Computed properties of H4ScAsF4 (I4/mcm)

H4ScAsF4 was derived from H4GaNF4 (I4/mcm) by replacing Ga by Sc, then replacing N by As.

VASP relaxed the cell in r2SCAN+D3(BJ), with PBE PAW potentials (H, F, Sc_sv, As), a 520 eV cutoff, Gaussian smearing of 0.02 eV. That geometry also served for the hybrid HSE06 (VASP).

Computing times, on virtual CPUs of a shared server
Method | k-points | One run
r2SCAN+D3(BJ) (VASP) | 4×4×4 | not given
r2SCAN+D3(BJ) (GPAW) | 4×4×4 | 11 min on 8 CPUs
GLLB-SC (GPAW) | 4×4×4 | 4.6 min on 4 CPUs
HSE06 (VASP) | 2×2×2 | not given
One run is the wall time to compute the 20-atom cell from scratch, at fixed geometry with those k-points, plus any analysis of its bands, orbitals and charges, which differs between methods.

A machine-learned potential finds that this structure, once disturbed, distorts and gains at least 35 meV per atom.

Method | Band gap (eV) | Formation energy (eV/atom) | Volume per atom (Å³) | Harmonic-mean hole mass (m_e)
r2SCAN+D3(BJ) | 6.10 | −1.929 | 11.57 | 2.67
HSE06 | 7.46 | n/a | n/a | n/a

In r2SCAN+D3(BJ) the gap is direct; the valence edge is mainly F p; the conduction edge is mainly As p, H s and As d. GLLB-SC in the program GPAW disagrees on the band gap, giving 9.95 eV.

At 0 K, the machine-learned potential SevenNet-l3i5+D3(BJ) finds it unstable, with imaginary vibration at the zone centre (down to 522i cm⁻¹).

The crystal is tetragonal (I4/mcm). Its primitive cell in extended XYZ format, in Å:
20
Lattice="-5.7524 0 0 0 5.7524 0 2.8762 -2.8762 -6.9899" pbc="T T T"
H -3.719 0.843 -4.368
H 0.843 2.033 -2.622
H -0.843 3.719 -2.622
H -3.719 -0.843 -2.622
H -2.033 0.843 -2.622
H -0.843 2.033 -4.368
H 0.843 3.719 -4.368
H -2.033 -0.843 -4.368
As -2.876 0 -3.495
As 0 2.876 -3.495
F -1.636 1.24 0
F 0 0 -1.977
F -2.876 2.876 -1.977
F -2.876 2.876 -5.013
F -4.513 1.636 0
F -1.24 4.116 0
F -4.116 4.513 0
F 0 0 -5.013
Sc -2.876 2.876 0
Sc 0 0 0